Computed properties of CaZn4Te5 (I-4m2)

CaZn4Te5 was modelled from MgZn4O5 (I-4m2; itself made from ZnO by substitution) by replacing O by Se, then replacing Mg by Ca, then replacing Se by Te.

Method
r2SCAN: meta-GGA DFT (our DFT code), gave the structure
HSE06: hybrid DFT (our DFT code), at the r2SCAN geometry
PBEsol: plane-wave DFT (our DFT code), relaxed for itself

Computing times, on virtual CPUs of a shared AMD EPYC server
Method | k-points | One run
r2SCAN (our DFT code) | 6×6×6 | 88 s on 1 CPU
PBEsol (our DFT code) | 6×6×6 | 57 s on 1 CPU
SCAN (VASP) | 6×6×6 | not given
TASK (VASP) | 6×6×6 | not given
HISS (our DFT code) | 3×3×3 | 59 s on 2 CPUs
HSE06 (our DFT code) | 3×3×3 | 57 s on 2 CPUs
One run is the wall time to compute the 10-atom cell from scratch, at fixed geometry with those k-points, plus any analysis of its bands, orbitals and charges, which differs between methods.

Spin-orbit coupling is left out of the properties listed below, though the crystal holds Te.

Structure
The crystal is tetragonal (I-4m2). Its primitive cell in extended XYZ format, in Å:
10
Lattice="0 -4.3996 0 -4.3996 0 0 2.1998 -2.1998 -16.1452" pbc="T T T"
Te 0 -2.2 -11.068
Te -2.2 -4.4 -14.072
Te -2.2 -4.4 -2.073
Te 0 -2.2 -5.077
Te -2.2 -4.4 -8.073
Ca -2.2 -2.2 0
Zn 0 -4.4 -9.571
Zn -2.2 -2.2 -12.566
Zn 0 -4.4 -3.58
Zn -2.2 -2.2 -6.574

Ca has 4 Te at 3.02 Å; Zn has 4 Te at 2.66 to 2.67 Å.

Properties
Property | Method and value
Band gap (eV) | r2SCAN gives 1.66, HSE06 gives 2.12, PBEsol gives 1.15
Formation energy (eV/atom) | r2SCAN gives −0.741, PBEsol gives −0.554
Volume per atom (Å³) | r2SCAN gives 31.25, PBEsol gives 30.45
Harmonic-mean electron mass (m_e) | r2SCAN gives 0.145, PBEsol gives 0.114
Harmonic-mean hole mass (m_e) | r2SCAN gives 0.63, PBEsol gives 0.57
Long-wavelength refractive index | r2SCAN gives 2.64

In r2SCAN the valence edge is mainly Te p; the conduction edge is mainly Zn s and Te s.

Stability
At 0 K, r2SCAN finds a vibration that is very soft or unstable.